Magnetic moments of Cr8PdSi2Sb4 (I-42m)

The starting structure is that of Nb8PdSi2Sb4 (I-42m), with Nb replaced by Cr.

VASP relaxed the atoms and the lattice in PBE, with PBE PAW potentials (Si, Cr_pv, Pd, Sb), a 520 eV cutoff, Gaussian smearing of 0.1 eV and 6×6×6 k-points along the computed cell's own vectors. The spins are collinear and spin–orbit coupling is left out, so no moment has an orbital part. An atom's moment is the part within a sphere round it, so the atoms' moments needn't add up to the cell's. In a test, such moments on V to Ni lay typically 0.2 to 0.4 μB from measured ordered moments. In a test, a search of spin orders like the one below ended with antiparallel spins for three in four known antiferromagnets, and with parallel ones for seven in eight ferromagnets.

Computing times, on virtual CPUs of a shared server
Method | k-points | Work | Runs | Total CPU time
PBE (VASP) | 6×6×6 | 1 cell of 15 atoms, relaxed | 5 | 5.4 h
A total includes any relaxation, mostly from another method's geometry, and further runs for band edges, spin states, other properties or references, whose cells and meshes can differ.

The PBE formation energy is against the pure elements, each relaxed by the same method, and has no fitted corrections. In a test on known compounds, such values lay typically 0.05 eV per atom from measured enthalpies, and over 0.18 in one case of ten.

Property | Method and value
Net spin moment of the 15-atom cell | PBE gives 10.98 μB
Formation energy | PBE gives 0.026 eV/atom
Volume | PBE gives 15.26 Å³ per atom

In PBE the state given has parallel spins, and no gap or one of under 0.1 eV. Its spins started with sizes of 3 μB on Cr. The crystal was first relaxed from a start with parallel spins, and two other patterns of signs were then tried at that geometry. The first state is the one given. The nearest other had antiparallel spins that don't cancel, with a net moment of 8.95 μB for this cell, and lay 27 meV per atom of Cr above it. An order that wasn't tried may lie lower. The relaxation kept the symmetry of the atoms and their starting spins. Any distortions of under 0.02 Å were then averaged out.

As the formation energy is positive, the crystal is unstable against its elements in this method.

The crystal is tetragonal (I-42m). Its 15-atom cell in POSCAR format:
Cr8PdSi2Sb4
1.0
-4.887 4.887 2.3966
4.887 -4.887 2.3966
4.887 4.887 -2.3966
Si Cr Pd Sb
2 8 1 4
Direct
0 0.5 0.5
0.5 0 0.5
0.0379 0.8155 0.3734
0.4421 0.6645 0.6266
0.9621 0.3355 0.7776
0.5579 0.1845 0.2224
0.1845 0.5579 0.2224
0.3355 0.9621 0.7776
0.6645 0.4421 0.6266
0.8155 0.0379 0.3734
0.5 0.5 0
0.6441 0.9591 0
0.9591 0.6441 0
0.3559 0.3559 0.315
0.0409 0.0409 0.685

Spin moments in μB, in the same order of atoms:
PBE: −0.07 −0.07 1.40 1.40 1.40 1.40 1.40 1.40 1.40 1.40 −0.06 −0.08 −0.08 −0.08 −0.08